Crystal record: Mg7S3SeTe3 (R3m)

Mg7S3SeTe3 was built from Cd7S3SeTe3 (R3m; itself made from CdS by substitution) by replacing Cd by Mg.

Method
r2SCAN: meta-GGA DFT, gave the structure
HSE06: hybrid DFT, relaxed for itself
PBEsol: plane-wave DFT, relaxed for itself

Computing times, on virtual CPUs of a shared Intel Xeon server
Method | k-points | One run
r2SCAN | 7×7×7 | 3.3 min on 8 CPUs
PBEsol | 7×7×7 | 3 min on 6 CPUs
r2SCAN+D4 | 7×7×7 | 5 min on 2 CPUs
r2SCAN0+SOC | 4×4×4 | 17 min on 16 CPUs
HSE06 | 4×4×4 | 3.6 min on 6 CPUs
One run is the wall time to compute the 14-atom cell from scratch, at fixed geometry with those k-points, plus any analysis of its bands, orbitals and charges, which differs between methods. Semilocal runs correct the energies, forces and stresses of HSE06 for a coarse k-mesh, and a single run's time leaves them out.

Spin-orbit coupling is left out of the properties listed below, though the crystal holds Te. The formation energy's elemental references include the S8 molecule. The HSE06 k-mesh is coarse, which can put its gap about 0.1 eV off.

Properties
Band gap (eV): r2SCAN gives 1.94, HSE06 gives 2.20, PBEsol gives 1.25
Formation energy (eV/atom): r2SCAN gives −1.318, HSE06 gives −1.264, PBEsol gives −1.085
Volume per atom (Å³): r2SCAN gives 27.64, HSE06 gives 27.63, PBEsol gives 27.36
Harmonic-mean electron mass (m_e): r2SCAN gives 0.269, HSE06 gives 0.253

In r2SCAN the gap is direct; the valence edge is mainly Te p. r2SCAN0 typically makes a semiconductor's gap 0.7 eV too wide. The hybrid r2SCAN0+SOC in a DFT program disagrees on the band gap, giving 2.86 eV.

Stability
At 0 K, r2SCAN finds no imaginary vibration at the zone centre.

Structure
The crystal is trigonal (R3m). Its primitive cell in extended XYZ format, in Å:
14
Lattice="2.1324 3.6934 0 -2.1324 3.6934 0 0 -2.4623 24.568" pbc="T T T"
S 0 4.925 22.338
S 0 2.462 4.021
S 0 4.925 0.898
Se 0 4.925 11.224
Mg 0 0 0.216
Mg 0 0 21.663
Mg 0 2.462 17.732
Mg 0 4.925 13.798
Mg 0 0 10.407
Mg 0 2.462 6.468
Mg 0 4.925 3.344
Te 0 0 18.875
Te 0 2.462 14.946
Te 0 0 7.619